Relaxed structures: GaAl2P3

In GaAl2P3, one Al atom in 8 (site 1 of 3) was replaced by Ge or Sn. All runs used one cell of 24 atoms, in which the atoms and the lattice relaxed.

GaAl2P3 (C222), relaxed in PBEsol (VASP):
{"group": "C222", "cell": {"a": 5.465, "b": 16.364, "c": 5.464}, "sites": [["Al", "2b", 0, 0.5, 0], ["Al", "2d", 0, 0, 0.5], ["Al", "4g", 0, 0.1668, 0], ["Ga", "4h", 0, 0.3332, 0.5], ["P", "4k", 0.25, 0.25, 0.7493], ["P", "8l", 0.2496, 0.4165, 0.25]]}

Ge substituting for Al (site 1 of 3) in GaAl2P3 (C222), 1 in 8, relaxed in PBEsol (VASP):
24
Lattice="5.508 0.0023 5.4923 -5.4963 -0.0031 5.4806 2.7471 -8.0938 0.0035" pbc="T T T"
P 1.367 -6.745 1.36
P 1.375 -1.345 1.378
Al 0 -8.093 2.748
Al 2.745 -5.405 2.749
Al 0.003 -2.7 2.748
P -1.379 -6.741 4.117
P 4.14 -6.743 4.122
P 1.374 -4.055 4.119
P 4.113 -1.363 4.134
P -1.367 -1.339 4.113
Al 2.751 -8.088 5.491
Ga 0.007 -5.399 5.487
Ga 5.5 -5.385 5.492
Ga -2.745 -2.667 5.483
Ga 2.754 -2.73 5.488
Al -5.492 -0.009 5.479
P -1.402 -4.049 6.829
P 1.401 -1.354 6.844
P 1.379 -6.739 6.868
P 4.136 -4.043 6.863
Al 2.762 -5.39 8.23
Ge 0.005 -2.717 8.224
Al -2.741 -0.007 8.222
P 1.409 -4.034 9.631

Sn substituting for Al (site 1 of 3) in GaAl2P3 (C222), 1 in 8, relaxed in PBEsol (VASP):
24
Lattice="5.5001 0.0087 5.5068 -5.4997 -0.0085 5.5064 2.7371 -8.2086 0" pbc="T T T"
Al 2.75 -8.185 0.034
P 1.362 -6.841 1.395
P 1.372 -1.369 1.389
Al 5.458 -8.175 2.745
Al 2.707 -5.472 2.762
Al -0.004 -2.737 2.756
Al -2.715 -0.004 2.763
P -1.377 -6.878 4.121
P 4.109 -6.803 4.12
P 1.358 -4.1 4.138
P -1.365 -1.375 4.133
P 4.04 -1.278 4.22
Al 2.731 -8.172 5.47
Ga 0 -5.511 5.471
Ga 5.478 -5.49 5.539
Ga 2.748 -2.771 5.503
Ga -2.756 -2.703 5.501
P -1.476 -4.201 6.782
P 1.465 -1.276 6.789
P 1.363 -6.84 6.886
P 4.121 -4.098 6.891
Sn -0.005 -2.742 8.246
Al 2.77 -5.5 8.251
P 1.453 -4.19 9.732
